Computed properties of Zr3TaS8 (R-3m)

The starting structure is a calculated one from the Alexandria database (agm006023586).

r2SCAN+D3(BJ): meta-GGA DFT (our DFT code), gave the structure
rVV10: plane-wave DFT (our DFT code), relaxed for itself
HSE12: hybrid DFT (our DFT code), at the r2SCAN+D3(BJ) geometry

Computing times, on virtual CPUs of a shared AMD EPYC server
Method | k-points | One run
r2SCAN+D3(BJ) (our DFT code) | 6×6×6 | 52 s on 1 CPU
r2SCAN+D3(BJ) (VASP) | 6×6×6 | not given
rVV10 (our DFT code) | 6×6×6 | 35 s on 1 CPU
r2SCAN+D3(BJ)-ATM (our DFT code) | 6×6×6 | 36 s on 1 CPU
HSE06+D3(BJ) (our DFT code) | 6×6×6 | 53 s on 8 CPUs
HSE12 (our DFT code) | 6×6×6 | 48 s on 8 CPUs
One run is the wall time to compute the 12-atom cell from scratch, at fixed geometry with those k-points, plus any analysis of its bands, orbitals and charges, which differs between methods.

The formation energy's elemental references include the S8 molecule. HSE12 tends to make a metal's bands too wide and its moments too large, so a GGA is often nearer to measurement. HSE12 is a refit of the screened hybrid HSE06, with more exact exchange. The density of states is a broadened average over interpolated bands, and can be 20% or more from the value at the Fermi level itself.

The crystal is trigonal, R-3m (No. 166, hexagonal axes), with a = 7.180 Å, c = 17.829 Å. Its sites are S 6c (0, 0, 0.2496), 18h (0.1729, 0.3457, 0.0848); Zr 9d (0, 1/2, 1/2); Ta 3b (0, 0, 1/2).

Property | Method and value
Formation energy (eV/atom) | r2SCAN+D3(BJ) gives −1.696, rVV10 gives −1.535
Volume per atom (Å³) | r2SCAN+D3(BJ) gives 22.11, rVV10 gives 22.57
Bulk modulus (GPa) | rVV10 gives 41
Density of states within 0.4 eV of E_F (states/eV per atom) | r2SCAN+D3(BJ) gives 0.30, rVV10 gives 0.33, HSE12 gives 0.25
Shear modulus (GPa) | rVV10 gives 20
Highest phonon at Γ (cm⁻¹) | rVV10 gives 332

It has no band gap in r2SCAN+D3(BJ), and the states at the Fermi level are mainly Zr d and Ta d. It has none in HSE06+D3(BJ) or HSE12 either.

At 0 K, rVV10 finds no imaginary vibration at the zone centre.